Relaxed structures: TaS2

In TaS2, one S atom in 16 was replaced by N, Se or Bi. All runs used one cell of 24 atoms, in which the atoms and the lattice relaxed.

N substituting for S in TaS2 (P63/mmc), 1 in 16, relaxed in PBE+D3(BJ) (VASP):
{"group": "P3m1", "cell": {"a": 6.567, "c": 11.731}, "sites": [["N", "1a", 0, 0, 0.1647], ["S", "1a", 0, 0, 0.3928], ["S", "1c", "2/3", "1/3", 0.6153], ["S", "1c", "2/3", "1/3", 0.8826], ["S", "3d", 0.1658, 0.3315, 0.885], ["S", "3d", 0.1675, 0.3349, 0.6164], ["S", "3d", 0.5001, 0.0003, 0.1111], ["S", "3d", 0.5013, 0.0025, 0.3777], ["Ta", "1b", "1/3", "2/3", 0.2465], ["Ta", "1b", "1/3", "2/3", 0.752], ["Ta", "3d", 0.319, 0.1595, 0.2425], ["Ta", "3d", 0.3321, 0.1661, 0.7493]]}

Se substituting for S in TaS2 (P63/mmc), 1 in 16, relaxed in PBE+D3(BJ) (VASP):
{"group": "P3m1", "cell": {"a": 6.621, "c": 11.785}, "sites": [["S", "1a", 0, 0, 0.379], ["S", "1c", "2/3", "1/3", 0.6152], ["S", "1c", "2/3", "1/3", 0.8836], ["S", "3d", 0.002, 0.501, 0.1189], ["S", "3d", 0.0026, 0.5013, 0.3863], ["S", "3d", 0.1658, 0.3316, 0.6166], ["S", "3d", 0.1665, 0.3331, 0.8808], ["Se", "1a", 0, 0, 0.1085], ["Ta", "1b", "1/3", "2/3", 0.2529], ["Ta", "1b", "1/3", "2/3", 0.7482], ["Ta", "3d", 0.3376, 0.1688, 0.7491], ["Ta", "3d", 0.3446, 0.1723, 0.2525]]}

Bi substituting for S in TaS2 (P63/mmc), 1 in 16, relaxed in PBE+D3(BJ) (VASP):
{"group": "P3m1", "cell": {"a": 6.563, "c": 12.127}, "sites": [["Bi", "1a", 0, 0, 0.0647], ["S", "1a", 0, 0, 0.3919], ["S", "1c", "2/3", "1/3", 0.6122], ["S", "1c", "2/3", "1/3", 0.8784], ["S", "3d", 0.0019, 0.501, 0.1297], ["S", "3d", 0.1651, 0.3302, 0.6154], ["S", "3d", 0.1666, 0.3331, 0.872], ["S", "3d", 0.502, 0.0041, 0.3908], ["Ta", "1b", "1/3", "2/3", 0.2606], ["Ta", "1b", "1/3", "2/3", 0.7417], ["Ta", "3d", 0.329, 0.1645, 0.2649], ["Ta", "3d", 0.3429, 0.1714, 0.7442]]}
